Crystal record: Na4CuCoF8 (I4/mcm)

The starting structure is that of K2CuF4 (I4/mcm), with the Cu on one of its sites replaced by Co, and K replaced by Na.

Method
VASP relaxed the atoms and the lattice in PBE+U, with PBE PAW potentials (F, Na_pv, Co, Cu), a 520 eV cutoff, Gaussian smearing of 0.05 eV, U = 3.32 eV on Co d and 4×4×4 k-points along the computed cell's own vectors. r2SCAN was run once at that geometry, with no U, from the same starting spins. The spins are collinear and spin–orbit coupling is left out, so no moment has an orbital part. An atom's moment is the part within a sphere round it, so the atoms' moments needn't add up to the cell's. In a test, such moments on V to Ni lay typically 0.2 to 0.4 μB from measured ordered moments. In a test, a search of spin orders like the one below ended with antiparallel spins for three in four known antiferromagnets, and with parallel ones for seven in eight ferromagnets.

Computing times, on virtual CPUs of a shared Intel Xeon server
Method | k-points | Work | Runs | Total CPU time
PBE+U (VASP) | 4×4×4 | 1 cell of 28 atoms, relaxed | 29 | 52 h
r2SCAN (VASP) | 4×4×4 | 1 cell of 28 atoms, fixed geometry | 1 | 16 h
A total includes any relaxation, mostly from another method's geometry, and further runs for band edges, spin states, other properties or references, whose cells and meshes can differ.

A machine-learned potential finds that the relaxed structure, once disturbed, distorts and gains about 41 meV per atom or more. The PBE+U formation energy is against the pure elements, each relaxed by the same method but with no U on Co. It includes the fitted corrections of Wang et al. (2021) that the Materials Project uses: −0.462 eV for each F and −1.638 eV for each Co. In a test on known compounds, such values lay typically 0.05 eV per atom from measured enthalpies, and over 0.18 in one case of ten. It doesn't show whether the crystal is stable against other compounds.

Structure
The crystal is tetragonal (I4/mcm). Its 28-atom cell in JSON:
{"lattice_angstrom": [[0.0, -5.668, 0.0], [-5.668, 0.0, 0.0], [2.834, -2.834, -11.9313]], "species": ["F", "F", "F", "F", "F", "F", "F", "F", "F", "F", "F", "F", "F", "F", "F", "F", "Na", "Na", "Na", "Na", "Na", "Na", "Na", "Na", "Co", "Co", "Cu", "Cu"], "fractional": [[0.1635, 0.8365, 0.6729], [0.5, 0.5, 0.5], [0.0833, 0.4167, 0.8334], [0.0, 0.5, 0.5], [0.2617, 0.2383, 0.0], [0.8365, 0.1635, 0.3271], [0.5833, 0.9167, 0.8334], [0.9167, 0.5833, 0.1666], [0.3365, 0.6635, 0.3271], [0.5, 0.0, 0.5], [0.7383, 0.7617, 0.0], [0.4167, 0.0833, 0.1666], [0.2383, 0.7383, 0.0], [0.6635, 0.3365, 0.6729], [0.7617, 0.2617, 0.0], [0.0, 0.0, 0.5], [0.4292, 0.5708, 0.1415], [0.5708, 0.4292, 0.8585], [0.9292, 0.0708, 0.1415], [0.0708, 0.9292, 0.8585], [0.3251, 0.1749, 0.3499], [0.6749, 0.8251, 0.6501], [0.1749, 0.3251, 0.6501], [0.8251, 0.6749, 0.3499], [0.75, 0.25, 0.5], [0.25, 0.75, 0.5], [0.5, 0.0, 0.0], [0.0, 0.5, 0.0]]}

Spin moments in μB, in the same order of atoms:
PBE+U: −0.02 0.00 −0.05 0.00 0.06 0.02 0.05 −0.05 −0.02 0.00 0.06 0.05 −0.06 0.02 −0.06 0.00 0.00 0.00 0.00 0.00 0.00 0.00 0.00 0.00 2.75 −2.75 0.53 −0.53
r2SCAN: −0.05 0.00 −0.05 0.00 0.06 0.05 0.05 −0.05 −0.05 0.00 0.06 0.05 −0.06 0.05 −0.06 0.00 0.00 0.00 0.00 0.00 0.00 0.00 0.00 0.00 2.71 −2.71 0.70 −0.70

Results
Property | Method and value
Net spin moment of the 28-atom cell | PBE+U gives 0.00 μB, r2SCAN gives 0.00 μB
Formation energy | PBE+U gives −2.537 eV/atom
Volume | PBE+U gives 13.69 Å³ per atom

In PBE+U the state given has antiparallel spins that cancel, and a gap at the computed k-points. Its spins started with sizes of 4 μB on Co and 1 μB on Cu. The crystal was first relaxed from a start with parallel spins, and two other patterns of signs were then tried at that geometry. The lower lay 210 meV per atom of Co or Cu below the first state, so it was relaxed in its turn and is the one given. The first had parallel spins, with a net moment of 8.00 μB for this cell. An order that wasn't tried may lie lower. The same was done from low starting moments on Co, which ended 56 meV per atom higher, with up to 0.9 μB on Co. The relaxation kept the symmetry of the atoms and their starting spins. Any distortions of under 0.02 Å were then averaged out.